Relaxed structures: AsTeS2

In AsTeS2, every As atom was replaced by P, Sb or Bi. Each began in the structure of AsTeS2, and the atoms and the lattice relaxed within its symmetry.

AsTeS2 (P1), relaxed in r2SCAN+D3(BJ) (our DFT code):
8
Lattice="4.7015 -0.3723 -0.087 -0.6021 5.9208 0.1958 -2.5263 0.3316 8.5574" pbc="T T T"
S 0.317 3.912 0.667
S 3.695 0.172 1.554
Te 0.325 0.229 3.617
Te -0.755 3.435 4.04
S 2.618 3.119 5.948
S 0.227 5.766 7.114
As -0.574 3.712 7.722
As -2.134 0.468 8.464

AsTeS2 (P1), relaxed in HSE06+D3(BJ) (our DFT code):
8
Lattice="4.3552 -0.2464 -0.1038 -0.4123 5.787 0.2725 -2.3586 0.3779 8.3287" pbc="T T T"
S 0.495 3.859 0.816
S 3.34 0.438 1.462
Te 0.226 0.315 3.581
Te -0.708 3.392 3.895
S 2.447 3.086 5.852
S 0.337 5.717 6.9
As -0.333 3.64 7.559
As -1.933 0.571 8.232

PTeS2 (P1), relaxed in HSE06+D3(BJ) (our DFT code):
8
Lattice="4.534 -0.5383 -0.0186 -0.8351 5.8007 0.0376 -2.3328 0.2196 8.2309" pbc="T T T"
S 0.022 3.802 0.472
S 3.625 -0.095 1.583
Te 0.465 0.219 3.549
Te -0.771 3.318 3.728
S 2.411 2.832 5.673
S 0.13 5.414 6.826
P -0.761 3.533 7.316
P -1.954 0.253 8.199

BiTeS2 (started in C2), relaxed in r2SCAN+D3(BJ) (our DFT code):
8
Lattice="4.2634 -0.0012 -0.031 0.0142 6.8182 1.3343 -2.0714 1.7513 8.6028" pbc="T T T"
S 2.92 1.02 1.212
S 0.792 4.586 1.997
Te -0.22 0.843 3.425
Te -0.207 4.95 4.988
S -1.3 4.773 7.186
S 0.832 8.026 7.734
Bi -1.449 1.946 8.078
Bi 0.692 5.598 8.925

BiTeS2 (started in C2), relaxed in HSE06+D3(BJ) (our DFT code):
8
Lattice="4.1826 -0.0007 -0.0301 0.0153 6.681 1.2808 -2.0306 1.6823 8.4286" pbc="T T T"
S 2.848 0.989 1.202
S 0.78 4.497 1.987
Te -0.207 0.838 3.401
Te -0.189 4.813 4.827
S -1.29 4.658 7.009
S 0.818 7.829 7.505
Bi -1.415 1.892 7.895
Bi 0.686 5.435 8.745

BiTeS2 (C2), relaxed in LDA (CP2K):
{"group": "C2", "cell": {"a": 16.982, "b": 4.187, "c": 6.762, "beta": 111.53}, "sites": [["Bi", "4c", 0.24, 0.5651, 0.7506], ["S", "4c", 0.1454, 0.0497, 0.8242], ["S", "4c", 0.1594, 0.55, 0.3089], ["Te", "4c", 0.0147, 0.2638, 0.2126]]}

SbTeS2 (P1), held on the lattice of AsTeS2, relaxed in rVV10 (our DFT code):
8
Lattice="4.5291 -0.311 -0.1135 -0.5017 5.9962 0.3095 -2.4672 0.4629 8.5768" pbc="T T T"
S 0.474 3.917 0.96
S 3.419 0.51 1.573
Te 0.133 0.389 3.79
Te -0.916 3.584 3.922
S 2.418 3.058 5.953
S 0.293 6.017 7.033
Sb -0.255 3.665 7.764
Sb -1.861 0.755 8.521

SbTeS2 (P1), held on the lattice of AsTeS2, relaxed in r2SCAN+D3(BJ) (our DFT code):
8
Lattice="4.7093 -0.3778 -0.1033 -0.6155 5.9326 0.2416 -2.5566 0.3985 8.6076" pbc="T T T"
S 0.388 3.864 0.825
S 3.608 0.286 1.607
Te 0.178 0.314 3.73
Te -0.906 3.514 3.994
S 2.522 3.029 5.924
S 0.234 5.877 7.067
Sb -0.441 3.597 7.758
Sb -2.019 0.657 8.549

SbTeS2 (P1), held on the lattice of AsTeS2, relaxed in HSE06+D3(BJ) (our DFT code):
8
Lattice="4.3606 -0.2608 -0.0974 -0.4308 5.7889 0.2662 -2.3521 0.3786 8.3189" pbc="T T T"
S 0.528 3.8 0.93
S 3.254 0.542 1.536
Te 0.107 0.396 3.683
Te -0.831 3.478 3.771
S 2.387 2.927 5.763
S 0.351 5.724 6.793
Sb -0.161 3.43 7.522
Sb -1.781 0.678 8.255
